Relaxed structures: Mo3Se4Te2

In Mo3Se4Te2, every Mo atom was replaced by V, Sn or Re. Each began in the structure of Mo3Se4Te2, and the atoms and the lattice relaxed within its symmetry.

Mo3Se4Te2 (P3m1), unstable to distortion according to a learned potential, relaxed in r2SCAN+D3(BJ) (VASP):
{"group": "P3m1", "cell": {"a": 3.376, "c": 20.714}, "sites": [["Mo", "1a", 0, 0, 0.3593], ["Mo", "1a", 0, 0, 0.9998], ["Mo", "1b", "1/3", "2/3", 0.6705], ["Se", "1a", 0, 0, 0.5917], ["Se", "1a", 0, 0, 0.7494], ["Se", "1b", "1/3", "2/3", 0.2805], ["Se", "1b", "1/3", "2/3", 0.4382], ["Te", "1b", "1/3", "2/3", 0.0895], ["Te", "1b", "1/3", "2/3", 0.91]]}

Mo3Se4Te2 (P3m1), unstable to distortion according to a learned potential, relaxed in rev-vdW-DF2 (VASP):
{"group": "P3m1", "cell": {"a": 3.377, "c": 20.738}, "sites": [["Mo", "1a", 0, 0, 0.3597], ["Mo", "1a", 0, 0, 0.9992], ["Mo", "1b", "1/3", "2/3", 0.6707], ["Se", "1a", 0, 0, 0.591], ["Se", "1a", 0, 0, 0.7504], ["Se", "1b", "1/3", "2/3", 0.2801], ["Se", "1b", "1/3", "2/3", 0.4394], ["Te", "1b", "1/3", "2/3", 0.0897], ["Te", "1b", "1/3", "2/3", 0.9086]]}

V3Se4Te2 (P3m1), spin-polarized, unstable to distortion according to a learned potential, relaxed in rev-vdW-DF2 (VASP):
{"group": "P3m1", "cell": {"a": 3.389, "c": 20.126}, "sites": [["Se", "1a", 0, 0, 0.5918], ["Se", "1a", 0, 0, 0.7481], ["Se", "1b", "1/3", "2/3", 0.282], ["Se", "1b", "1/3", "2/3", 0.4387], ["Te", "1b", "1/3", "2/3", 0.09], ["Te", "1b", "1/3", "2/3", 0.9087], ["V", "1a", 0, 0, 0.3606], ["V", "1a", 0, 0, 0.9991], ["V", "1b", "1/3", "2/3", 0.6698]]}

Sn3Se4Te2 (P3m1), unstable to distortion according to a learned potential, relaxed in r2SCAN+D3(BJ) (VASP):
{"group": "P3m1", "cell": {"a": 3.992, "c": 18.251}, "sites": [["Se", "1a", 0, 0, 0.5783], ["Se", "1a", 0, 0, 0.7668], ["Se", "1b", "1/3", "2/3", 0.2558], ["Se", "1b", "1/3", "2/3", 0.4432], ["Sn", "1a", 0, 0, 0.001], ["Sn", "1a", 0, 0, 0.3574], ["Sn", "1b", "1/3", "2/3", 0.6699], ["Te", "1b", "1/3", "2/3", 0.1154], ["Te", "1b", "1/3", "2/3", 0.901]]}

Sn3Se4Te2 (P3m1), unstable to distortion according to a learned potential, relaxed in rev-vdW-DF2 (VASP):
{"group": "P3m1", "cell": {"a": 4.035, "c": 18.175}, "sites": [["Se", "1a", 0, 0, 0.5751], ["Se", "1a", 0, 0, 0.7685], ["Se", "1b", "1/3", "2/3", 0.2584], ["Se", "1b", "1/3", "2/3", 0.4483], ["Sn", "1a", 0, 0, 0.3598], ["Sn", "1a", 0, 0, 0.9996], ["Sn", "1b", "1/3", "2/3", 0.6685], ["Te", "1b", "1/3", "2/3", 0.1144], ["Te", "1b", "1/3", "2/3", 0.8963]]}

Sn3Se4Te2 (P3m1), held on the lattice of Mo3Se4Te2, relaxed in r2SCAN+D3(BJ) (VASP):
{"group": "P3m1", "cell": {"a": 3.376, "c": 20.717}, "sites": [["Se", "1a", 0, 0, 0.5783], ["Se", "1a", 0, 0, 0.7548], ["Se", "1b", "1/3", "2/3", 0.2728], ["Se", "1b", "1/3", "2/3", 0.4493], ["Sn", "1a", 0, 0, 0.0028], ["Sn", "1a", 0, 0, 0.3614], ["Sn", "1b", "1/3", "2/3", 0.6659], ["Te", "1b", "1/3", "2/3", 0.1169], ["Te", "1b", "1/3", "2/3", 0.8868]]}

Sn3Se4Te2 (P3m1), held on the lattice of Mo3Se4Te2, relaxed in rev-vdW-DF2 (VASP):
{"group": "P3m1", "cell": {"a": 3.377, "c": 20.749}, "sites": [["Se", "1a", 0, 0, 0.5693], ["Se", "1a", 0, 0, 0.7617], ["Se", "1b", "1/3", "2/3", 0.2596], ["Se", "1b", "1/3", "2/3", 0.4589], ["Sn", "1a", 0, 0, 0.0027], ["Sn", "1a", 0, 0, 0.3628], ["Sn", "1b", "1/3", "2/3", 0.6642], ["Te", "1b", "1/3", "2/3", 0.1299], ["Te", "1b", "1/3", "2/3", 0.8799]]}
